Relaxed structures: ScAgZrSe4

In ScAgZrSe4, one Sc atom in 4 was replaced by Al or Lu. All runs used one cell of 28 atoms, in which the atoms and the lattice relaxed.

ScAgZrSe4 (Imma), relaxed in HSE06:
{"group": "Imma", "cell": {"a": 7.928, "b": 7.981, "c": 11.234}, "sites": [["Ag", "4e", 0, 0.25, 0.6204], ["Sc", "4a", 0, 0, 0], ["Se", "8h", 0, 0.0189, 0.2431], ["Se", "8i", 0.2301, 0.25, 0.0118], ["Zr", "4c", 0.25, 0.25, 0.25]]}

Al substituting for Sc in ScAgZrSe4 (Imma), 1 in 4, relaxed in HSE06:
{"group": "P2/m", "cell": {"a": 7.93, "b": 7.902, "c": 11.192, "beta": 90.29}, "sites": [["Ag", "2m", 0.2569, 0, 0.3752], ["Ag", "2n", 0.252, 0.5, 0.1123], ["Al", "1d", 0.5, 0, 0], ["Sc", "1a", 0, 0, 0], ["Sc", "1f", 0, 0.5, 0.5], ["Sc", "1h", 0.5, 0.5, 0.5], ["Se", "2m", 0.0187, 0, 0.7563], ["Se", "2m", 0.484, 0, 0.7674], ["Se", "2n", 0.0177, 0.5, 0.7467], ["Se", "2n", 0.4834, 0.5, 0.7429], ["Se", "4o", 0.2501, 0.2678, 0.5119], ["Se", "4o", 0.2621, 0.2209, 0.9906], ["Zr", "4o", 0.2508, 0.2509, 0.75]]}

Al substituting for Sc in ScAgZrSe4 (Imma), 1 in 4, relaxed in PBEsol:
{"group": "P2/m", "cell": {"a": 7.856, "b": 7.798, "c": 11.031, "beta": 90.0}, "sites": [["Ag", "2m", 0.2577, 0, 0.6266], ["Ag", "2n", 0.2556, 0.5, 0.886], ["Al", "1d", 0.5, 0, 0], ["Sc", "1a", 0, 0, 0], ["Sc", "1f", 0, 0.5, 0.5], ["Sc", "1h", 0.5, 0.5, 0.5], ["Se", "2m", 0.0145, 0, 0.2448], ["Se", "2m", 0.4836, 0, 0.2343], ["Se", "2n", 0.0123, 0.5, 0.2524], ["Se", "2n", 0.4842, 0.5, 0.2562], ["Se", "4o", 0.25, 0.2658, 0.4912], ["Se", "4o", 0.2609, 0.2235, 0.008], ["Zr", "4o", 0.2481, 0.2517, 0.2512]]}

Al substituting for Sc in ScAgZrSe4 (Imma), 1 in 4, relaxed in r2SCAN:
{"group": "P2/m", "cell": {"a": 7.917, "b": 7.906, "c": 11.177, "beta": 90.24}, "sites": [["Ag", "2m", 0.2569, 0, 0.3753], ["Ag", "2n", 0.2527, 0.5, 0.1126], ["Al", "1d", 0.5, 0, 0], ["Sc", "1a", 0, 0, 0], ["Sc", "1f", 0, 0.5, 0.5], ["Sc", "1h", 0.5, 0.5, 0.5], ["Se", "2m", 0.0171, 0, 0.756], ["Se", "2m", 0.4848, 0, 0.7668], ["Se", "2n", 0.0159, 0.5, 0.7469], ["Se", "2n", 0.4843, 0.5, 0.7432], ["Se", "4o", 0.25, 0.267, 0.5109], ["Se", "4o", 0.2616, 0.222, 0.9914], ["Zr", "4o", 0.2503, 0.251, 0.7499]]}

Lu substituting for Sc in ScAgZrSe4 (Imma), 1 in 4, relaxed in HSE06:
{"group": "P2/m", "cell": {"a": 8.029, "b": 7.934, "c": 11.28, "beta": 90.5}, "sites": [["Ag", "2m", 0.2486, 0, 0.6199], ["Ag", "2n", 0.2552, 0.5, 0.8764], ["Lu", "1d", 0.5, 0, 0], ["Sc", "1a", 0, 0, 0], ["Sc", "1f", 0, 0.5, 0.5], ["Sc", "1h", 0.5, 0.5, 0.5], ["Se", "2m", 0.0165, 0, 0.2429], ["Se", "2m", 0.4755, 0, 0.2501], ["Se", "2n", 0.0162, 0.5, 0.2587], ["Se", "2n", 0.4773, 0.5, 0.2576], ["Se", "4o", 0.2424, 0.2357, 0.0146], ["Se", "4o", 0.2496, 0.271, 0.4891], ["Zr", "4o", 0.246, 0.2504, 0.252]]}

Lu substituting for Sc in ScAgZrSe4 (Imma), 1 in 4, relaxed in PBEsol:
{"group": "P2/m", "cell": {"a": 7.926, "b": 7.827, "c": 11.11, "beta": 90.44}, "sites": [["Ag", "2m", 0.2485, 0, 0.6212], ["Ag", "2n", 0.2548, 0.5, 0.8755], ["Lu", "1d", 0.5, 0, 0], ["Sc", "1a", 0, 0, 0], ["Sc", "1f", 0, 0.5, 0.5], ["Sc", "1h", 0.5, 0.5, 0.5], ["Se", "2m", 0.0138, 0, 0.2439], ["Se", "2m", 0.4791, 0, 0.2506], ["Se", "2n", 0.0133, 0.5, 0.2574], ["Se", "2n", 0.4807, 0.5, 0.2565], ["Se", "4o", 0.243, 0.2375, 0.0121], ["Se", "4o", 0.2497, 0.2688, 0.4914], ["Zr", "4o", 0.2463, 0.2505, 0.2519]]}

Lu substituting for Sc in ScAgZrSe4 (Imma), 1 in 4, relaxed in r2SCAN:
{"group": "P2/m", "cell": {"a": 8.004, "b": 7.936, "c": 11.258, "beta": 90.43}, "sites": [["Ag", "2m", 0.2484, 0, 0.6199], ["Ag", "2n", 0.2544, 0.5, 0.8765], ["Lu", "1d", 0.5, 0, 0], ["Sc", "1a", 0, 0, 0], ["Sc", "1f", 0, 0.5, 0.5], ["Sc", "1h", 0.5, 0.5, 0.5], ["Se", "2m", 0.0156, 0, 0.2432], ["Se", "2m", 0.478, 0, 0.2494], ["Se", "2n", 0.0153, 0.5, 0.2581], ["Se", "2n", 0.4793, 0.5, 0.2572], ["Se", "4o", 0.2435, 0.2359, 0.0132], ["Se", "4o", 0.2497, 0.27, 0.4899], ["Zr", "4o", 0.2466, 0.2504, 0.2517]]}
